Relaxed structures: La2FeCoGe4

In La2FeCoGe4, a fraction x of the Fe atoms was replaced by Cu. Every composition used one cell of 16 atoms with 2 of these sites, and the atoms and the lattice relaxed.

La2FeCoGe4 (Pm), spin-polarized, relaxed in PBEsol:
{"group": "Pm", "cell": {"a": 4.289, "b": 4.237, "c": 8.578, "beta": 104.47}, "sites": [["Co", "1b", 0.5744, 0.5, 0.1497], ["Fe", "1a", 0.2083, 0, 0.4154], ["Ge", "1a", 0.3457, 0, 0.692], ["Ge", "1a", 0.6416, 0, 0.2821], ["Ge", "1b", 0.1403, 0.5, 0.2814], ["Ge", "1b", 0.4377, 0.5, 0.875], ["La", "1a", 0.0003, 0, 0.0004], ["La", "1b", 0.7823, 0.5, 0.565]]}

La4FeCuCo2Ge8 (Cm), relaxed in HSE06:
{"group": "Cm", "cell": {"a": 8.658, "b": 8.458, "c": 8.723, "beta": 104.36}, "sites": [["Co", "4b", 0.2873, 0.2503, 0.1506], ["Cu", "2a", 0.104, 0, 0.4167], ["Fe", "2a", 0.1075, 0.5, 0.4269], ["Ge", "2a", 0.1738, 0, 0.7032], ["Ge", "2a", 0.175, 0.5, 0.6981], ["Ge", "2a", 0.3052, 0.5, 0.275], ["Ge", "2a", 0.3328, 0, 0.2749], ["Ge", "4b", 0.0685, 0.2632, 0.2748], ["Ge", "4b", 0.22, 0.2522, 0.8779], ["La", "2a", 0.0039, 0, 0.0098], ["La", "2a", 0.497, 0, 0.9919], ["La", "4b", 0.3897, 0.2498, 0.5594]]}

La2CuCoGe4 (Pm), relaxed in PBEsol:
{"group": "Pm", "cell": {"a": 4.286, "b": 4.23, "c": 8.675, "beta": 104.29}, "sites": [["Co", "1b", 0.5745, 0.5, 0.1496], ["Cu", "1a", 0.2134, 0, 0.4265], ["Ge", "1a", 0.3528, 0, 0.7061], ["Ge", "1a", 0.6375, 0, 0.2749], ["Ge", "1b", 0.1368, 0.5, 0.2742], ["Ge", "1b", 0.4382, 0.5, 0.8755], ["La", "1a", 0.9977, 0, 0.995], ["La", "1b", 0.7797, 0.5, 0.5593]]}

La2CuCoGe4 (Pm), relaxed in HSE06:
{"group": "Pm", "cell": {"a": 4.347, "b": 4.241, "c": 8.739, "beta": 104.38}, "sites": [["Co", "1b", 0.5764, 0.5, 0.1521], ["Cu", "1a", 0.2134, 0, 0.4265], ["Ge", "1a", 0.353, 0, 0.7074], ["Ge", "1a", 0.6363, 0, 0.2726], ["Ge", "1b", 0.1359, 0.5, 0.2715], ["Ge", "1b", 0.4393, 0.5, 0.8781], ["La", "1a", 0.997, 0, 0.9943], ["La", "1b", 0.7791, 0.5, 0.5584]]}
